Relaxed structures: ScAuSn

In ScAuSn, every Au atom was replaced by Cu or Ag. Each began in the structure of ScAuSn, and the atoms and the lattice relaxed within its symmetry.

ScCuSn (F-43m), relaxed in r2SCAN (VASP):
{"group": "F-43m", "cell": {"a": 6.203}, "sites": [["Cu", "4c", 0.25, 0.25, 0.25], ["Sc", "4b", 0, 0, 0.5], ["Sn", "4a", 0, 0, 0]]}

ScAgSn (F-43m), relaxed in r2SCAN (VASP):
{"group": "F-43m", "cell": {"a": 6.486}, "sites": [["Ag", "4c", 0.25, 0.25, 0.25], ["Sc", "4b", 0, 0, 0.5], ["Sn", "4a", 0, 0, 0]]}
